Orthorhombic Cu2InSn from first principles

Cu2InSn was built from Cu2InSn (P21/m) by relaxing it anew from a structure of space group Amm2.

We optimised the atoms and lattice with plane-wave r2SCAN in our DFT code, keeping the symmetry. For comparison we relaxed it with PBEsol (our DFT code) and the machine-learned potential PET-OMat-S.

Computing times, on virtual CPUs of a shared AMD EPYC server
Method | k-points | One run
r2SCAN (our DFT code) | 9×12×12 | 95 s on 1 CPU
r2SCAN (GPAW) | 9×12×12 | not given
PBEsol (our DFT code) | 9×12×12 | 59 s on 1 CPU
r2SCAN+SOC (our DFT code) | 9×12×12 | 1.8 min on 2 CPUs
MS1 (VASP) | 9×12×12 | not given
HSE06 (our DFT code) | 7×10×10 | 74 s on 6 CPUs
PET-OMat-S | n/a | under 1 s on 1 CPU
One run is the wall time to compute the 4-atom cell from scratch, at fixed geometry with those k-points, plus any analysis of its bands, orbitals and charges, which differs between methods.

The Fermi velocity is from interpolated bands, which at times puts it 10 to 20% too low. The density of states is a broadened average over interpolated bands, and can be 20% or more from the value at the Fermi level itself.

The crystal is orthorhombic (Amm2). Its primitive cell in JSON:
{"lattice_angstrom": [[4.0846, 0.0, 0.0], [0.0, 1.8226, 4.7827], [0.0, -1.8226, 4.7827]], "species": ["Cu", "Cu", "In", "Sn"], "fractional": [[0.0, 0.0009, 0.0009], [0.5, 0.8495, 0.8495], [0.0, 0.281, 0.281], [0.5, 0.5683, 0.5683]]}

Formation energy (eV/atom): r2SCAN gives 0.047, PBEsol gives −0.003, PET-OMat-S gives 0.019
Volume per atom (Å³): r2SCAN gives 17.80, PBEsol gives 17.45, PET-OMat-S gives 18.40
Bulk modulus (GPa): PBEsol gives 89, PET-OMat-S gives 70
Density of states at E_F (states/eV per atom): r2SCAN gives 0.29, PBEsol gives 0.31
Shear modulus (GPa): PBEsol gives 35, PET-OMat-S gives 27
Debye temperature from elasticity (K): PBEsol gives 259, PET-OMat-S gives 229
Highest phonon at Γ (cm⁻¹): PBEsol gives 203, PET-OMat-S gives 186
Mean Fermi velocity (10⁵ m/s): r2SCAN gives 12.1, PBEsol gives 11.4

It has no band gap in r2SCAN. It has none in HSE06 either.

At 0 K, PBEsol finds no imaginary vibration at the zone centre. In r2SCAN another structure, of space group Pmmn, lies 49 meV/atom lower.